Relaxed structures: ZrMoS5

Hydrostatic pressure was applied to ZrMoS5. The atoms and the lattice relaxed at each pressure.

ZrMoS5 (I4mm), at 2 GPa, relaxed in PBEsol (GPAW):
{"group": "I4mm", "cell": {"a": 6.423, "c": 11.271}, "sites": [["Mo", "2a", 0, 0, 0.7988], ["S", "2a", 0, 0, 0.9917], ["S", "8c", 0.243, 0.243, 0.7524], ["Zr", "2a", 0, 0, 0.1998]]}

ZrMoS5 (I4mm), at 4 GPa, relaxed in PBEsol (GPAW):
{"group": "I4mm", "cell": {"a": 6.418, "c": 7.729}, "sites": [["Mo", "2a", 0, 0, 0.7579], ["S", "2a", 0, 0, 0.0235], ["S", "8c", 0.2481, 0.2481, 0.2171], ["Zr", "2a", 0, 0, 0.3501]]}

ZrMoS5 (I4mm), at 6 GPa, relaxed in PBEsol (GPAW):
{"group": "I4mm", "cell": {"a": 6.345, "c": 7.55}, "sites": [["Mo", "2a", 0, 0, 0.7539], ["S", "2a", 0, 0, 0.0268], ["S", "8c", 0.2458, 0.2458, 0.2139], ["Zr", "2a", 0, 0, 0.3638]]}
